Relaxed structures: Ca2PdZn2

In Ca2PdZn2, every Pd atom was replaced by Ag or Au. Each began in the structure of Ca2PdZn2, and the atoms and the lattice relaxed within its symmetry.

Ca2PdZn2 (Immm), relaxed in N12 (VASP):
{"group": "Immm", "cell": {"a": 4.54, "b": 5.167, "c": 9.235}, "sites": [["Ca", "4i", 0, 0, 0.3074], ["Pd", "2b", 0, 0.5, 0.5], ["Zn", "4g", 0, 0.2519, 0]]}

Ca2PdZn2 (Immm), relaxed in r2SCAN+SOC (our DFT code):
{"group": "Immm", "cell": {"a": 4.627, "b": 5.035, "c": 9.352}, "sites": [["Ca", "4i", 0, 0, 0.3113], ["Pd", "2b", 0, 0.5, 0.5], ["Zn", "4g", 0, 0.2492, 0]]}

Ca2PdZn2 (Immm), relaxed in HSE06 (our DFT code):
{"group": "Immm", "cell": {"a": 4.658, "b": 5.153, "c": 9.452}, "sites": [["Ca", "4i", 0, 0, 0.3118], ["Pd", "2b", 0, 0.5, 0.5], ["Zn", "4g", 0, 0.2473, 0]]}

Ca2PdZn2 (Immm), relaxed in HISS (our DFT code):
{"group": "Immm", "cell": {"a": 4.751, "b": 5.029, "c": 9.472}, "sites": [["Ca", "4i", 0, 0, 0.3134], ["Pd", "2b", 0, 0.5, 0.5], ["Zn", "4g", 0, 0.247, 0]]}

Ca2PdZn2 (Immm), relaxed in vdW-DF-cx (SIESTA):
{"group": "Immm", "cell": {"a": 4.569, "b": 5.061, "c": 9.135}, "sites": [["Ca", "4i", 0, 0, 0.3089], ["Pd", "2b", 0, 0.5, 0.5], ["Zn", "4g", 0, 0.253, 0]]}

Ca2AgZn2 (Immm), relaxed in PBEsol (our DFT code):
{"group": "Immm", "cell": {"a": 4.619, "b": 5.207, "c": 9.27}, "sites": [["Ag", "2b", 0, 0.5, 0.5], ["Ca", "4i", 0, 0, 0.3059], ["Zn", "4g", 0, 0.2566, 0]]}

Ca2AgZn2 (Immm), relaxed in vdW-DF-cx (SIESTA):
{"group": "Immm", "cell": {"a": 4.591, "b": 5.235, "c": 9.149}, "sites": [["Ag", "2b", 0, 0.5, 0.5], ["Ca", "4i", 0, 0, 0.3043], ["Zn", "4g", 0, 0.2592, 0]]}

Ca2AuZn2 (Immm), relaxed in N12 (VASP):
{"group": "Immm", "cell": {"a": 4.608, "b": 5.228, "c": 9.238}, "sites": [["Au", "2b", 0, 0.5, 0.5], ["Ca", "4i", 0, 0, 0.3063], ["Zn", "4g", 0, 0.2569, 0]]}

Ca2AuZn2 (Immm), relaxed in r2SCAN+SOC (our DFT code):
{"group": "Immm", "cell": {"a": 4.6, "b": 5.172, "c": 9.344}, "sites": [["Au", "2b", 0, 0.5, 0.5], ["Ca", "4i", 0, 0, 0.3087], ["Zn", "4g", 0, 0.2549, 0]]}

Ca2AuZn2 (Immm), relaxed in HSE06 (our DFT code):
{"group": "Immm", "cell": {"a": 4.651, "b": 5.262, "c": 9.519}, "sites": [["Au", "2b", 0, 0.5, 0.5], ["Ca", "4i", 0, 0, 0.3092], ["Zn", "4g", 0, 0.2537, 0]]}

Ca2AuZn2 (Immm), relaxed in HISS (our DFT code):
{"group": "Immm", "cell": {"a": 4.657, "b": 5.238, "c": 9.55}, "sites": [["Au", "2b", 0, 0.5, 0.5], ["Ca", "4i", 0, 0, 0.3098], ["Zn", "4g", 0, 0.2525, 0]]}

Ca2AuZn2 (Immm), relaxed in vdW-DF-cx (SIESTA):
{"group": "Immm", "cell": {"a": 4.522, "b": 5.252, "c": 9.036}, "sites": [["Au", "2b", 0, 0.5, 0.5], ["Ca", "4i", 0, 0, 0.3051], ["Zn", "4g", 0, 0.2595, 0]]}
